Hexagonal TaMo2CrN4 from first principles

The starting structure is that of MoN (P6_3/mmc), with 1/4 of the Mo replaced by Ta and 1/4 of the Mo replaced by Cr in one ordered arrangement.

Structure relaxed by PBEsol in the program VASP. Relaxed separately: the machine-learned potential MACE-MPA-0.

Computing times, on virtual CPUs of a shared server
Method | k-points | One run
PBEsol (VASP) | 14×14×3 | 98 s on 1 CPU
r2SCAN (VASP) | 14×14×3 | 4.6 min on 1 CPU
MACE-MPA-0 | n/a | under 1 s on 1 CPU
One run is the wall time to compute the 8-atom cell from scratch, at fixed geometry with those k-points, plus any analysis of its bands, orbitals and charges, which differs between methods.

The density of states is a broadened average over interpolated bands, and can be 20% or more from the value at the Fermi level itself. The properties listed below are for a state with no moment on Cr.

The crystal is hexagonal (P-6m2). Its primitive cell in extended XYZ format, in Å:
8
Lattice="2.8212 0 0 -1.4106 2.4433 0 0 0 11.1007" pbc="T T T"
N 0 1.629 1.236
N 1.411 0.814 4.121
N 1.411 0.814 6.98
N 0 1.629 9.865
Cr 0 0 0
Mo 0 0 2.673
Mo 0 0 8.428
Ta 0 0 5.55

Property | PBEsol | MACE-MPA-0
Formation energy (eV/atom) | −0.781 | −0.541
Volume per atom (Å³) | 9.56 | 9.95
Bulk modulus (GPa) | n/a | 370
Density of states at E_F (states/eV per atom) | 0.46 | n/a

It has no band gap in PBEsol, and the states at the Fermi level are mainly Cr d and Mo d.

At 0 K, MACE-MPA-0 finds no imaginary vibration in a supercell of 32 atoms.